Relaxed structures: HgZnSSe

Biaxial strain was applied to HgZnSSe in the (10-10) plane. Positive strain is tensile. Indices refer to the conventional cell of the ordered crystal (P3m1). The atoms and the rest of the lattice relaxed, so that the only stress is the imposed one.

HgZnSSe (P3m1), -1.2% biaxial strain in the (10-10) plane, relaxed in PBEsol (VASP):
{"group": "Cm", "cell": {"a": 7.108, "b": 4.0, "c": 19.977, "beta": 90.05}, "sites": [["Hg", "2a", 0.1658, 0.5, 0.658], ["Hg", "2a", 0.3332, 0, 0.8464], ["Hg", "2a", 0.3341, 0, 0.4858], ["S", "2a", 0.1624, 0.5, 0.8928], ["S", "2a", 0.1629, 0.5, 0.5335], ["S", "2a", 0.3375, 0, 0.3596], ["Se", "2a", 0.1623, 0.5, 0.2067], ["Se", "2a", 0.3366, 0, 0.0466], ["Se", "2a", 0.3374, 0, 0.7154], ["Zn", "2a", 0.1669, 0.5, 0.0083], ["Zn", "2a", 0.1691, 0.5, 0.3287], ["Zn", "2a", 0.3318, 0, 0.1683]]}

HgZnSSe (P3m1), -2.4% biaxial strain in the (10-10) plane, relaxed in PBEsol (VASP):
{"group": "Cm", "cell": {"a": 7.205, "b": 3.951, "c": 19.735, "beta": 90.12}, "sites": [["Hg", "2a", 0.1671, 0.5, 0.6584], ["Hg", "2a", 0.3318, 0, 0.847], ["Hg", "2a", 0.3334, 0, 0.4862], ["S", "2a", 0.157, 0.5, 0.8923], ["S", "2a", 0.1582, 0.5, 0.5329], ["S", "2a", 0.3424, 0, 0.3589], ["Se", "2a", 0.1579, 0.5, 0.2063], ["Se", "2a", 0.3397, 0, 0.0462], ["Se", "2a", 0.343, 0, 0.7151], ["Zn", "2a", 0.1671, 0.5, 0.0088], ["Zn", "2a", 0.1724, 0.5, 0.3291], ["Zn", "2a", 0.33, 0, 0.1688]]}

HgZnSSe (P3m1), -3.6% biaxial strain in the (10-10) plane, relaxed in PBEsol (VASP):
{"group": "Cm", "cell": {"a": 7.302, "b": 3.903, "c": 19.492, "beta": 90.28}, "sites": [["Hg", "2a", 0.1736, 0.5, 0.6588], ["Hg", "2a", 0.3274, 0, 0.8475], ["Hg", "2a", 0.3304, 0, 0.4867], ["S", "2a", 0.1497, 0.5, 0.8918], ["S", "2a", 0.152, 0.5, 0.5323], ["S", "2a", 0.3483, 0, 0.3584], ["Se", "2a", 0.153, 0.5, 0.206], ["Se", "2a", 0.3418, 0, 0.0457], ["Se", "2a", 0.3532, 0, 0.7148], ["Zn", "2a", 0.1661, 0.5, 0.0092], ["Zn", "2a", 0.1768, 0.5, 0.3296], ["Zn", "2a", 0.3277, 0, 0.1693]]}

HgZnSSe (P3m1), -3.6% biaxial strain in the (10-10) plane, other dimensions held, relaxed in PBEsol (VASP):
{"group": "Cm", "cell": {"a": 7.012, "b": 3.903, "c": 19.492, "beta": 90.0}, "sites": [["Hg", "2a", 0.2679, 0.5, 0.6545], ["Hg", "2a", 0.2801, 0, 0.8396], ["Hg", "2a", 0.2836, 0, 0.486], ["S", "2a", 0.1206, 0.5, 0.8912], ["S", "2a", 0.1242, 0.5, 0.5393], ["S", "2a", 0.3498, 0, 0.3617], ["Se", "2a", 0.1529, 0.5, 0.2081], ["Se", "2a", 0.3315, 0, 0.046], ["Se", "2a", 0.4238, 0, 0.7183], ["Zn", "2a", 0.1614, 0.5, 0.0064], ["Zn", "2a", 0.1806, 0.5, 0.3306], ["Zn", "2a", 0.3235, 0, 0.1683]]}
